Relaxed structures: NiS

Films of NiS with (101) faces were cut to different thicknesses. Each has the bulk's composition, and bare surfaces. The in-plane lattice was held at the bulk's, and all atoms relaxed.

The (101) surface of NiS (P42/mmc), 5.7 Å film, relaxed in PBEsol (VASP):
8
Lattice="6.5687 0 0 0 3.2753 0 0 0 17.2586" pbc="T T F"
S 3.636 0 6.857
S 6.44 0 7.2
Ni 4.984 1.638 7.449
Ni 1.853 0 7.959
Ni 6.39 0 9.3
Ni 3.259 1.638 9.81
S 1.803 0 10.059
S 4.607 0 10.402

The (101) surface of NiS (P42/mmc), 8.5 Å film, relaxed in PBEsol (VASP):
12
Lattice="6.5687 0 0 0 3.2753 0 0 0 20.0976" pbc="T T F"
S 3.543 0 6.621
Ni 1.608 0 7.39
Ni 4.751 1.638 7.369
S 6.072 0 7.898
S 2.056 0 9.422
Ni 0.021 0 10.049
Ni 3.306 1.638 10.049
S 4.555 0 10.676
S 0.54 0 12.2
Ni 5.003 0 12.708
Ni 1.861 1.638 12.728
S 3.068 0 13.476

The (101) surface of NiS (P42/mmc), 11.4 Å film, relaxed in PBEsol (VASP):
16
Lattice="6.5687 0 0 0 3.2753 0 0 0 22.9367" pbc="T T F"
S 3.483 0 6.663
Ni 1.546 0 7.411
Ni 4.674 1.638 7.45
S 6.021 0 7.918
S 2.097 0 9.422
Ni 3.397 1.638 9.925
Ni 0.038 0 10.04
S 4.57 0 10.746
S 0.41 0 12.191
Ni 4.942 0 12.896
Ni 1.583 1.638 13.012
S 2.883 0 13.515
S 5.528 0 15.019
Ni 3.434 0 15.525
Ni 0.306 1.638 15.487
S 1.497 0 16.274

The (101) surface of NiS (P42/mmc), 14.2 Å film, relaxed in PBEsol (VASP):
20
Lattice="6.5687 0 0 0 3.2753 0 0 0 25.7757" pbc="T T F"
S 3.026 0 6.711
Ni 4.271 1.638 7.492
Ni 1.198 0 7.751
S 5.648 0 7.853
S 2.084 0 9.579
Ni 6.553 0 9.952
Ni 3.367 1.638 10.025
S 4.577 0 10.777
S 0.446 0 12.131
Ni 4.959 0 12.888
Ni 1.674 1.638 12.888
S 2.903 0 13.644
S 5.341 0 14.999
Ni 3.364 0 15.824
Ni 6.551 1.638 15.75
S 1.265 0 16.197
S 4.269 0 17.922
Ni 2.151 0 18.024
Ni 5.646 1.638 18.284
S 0.323 0 19.064
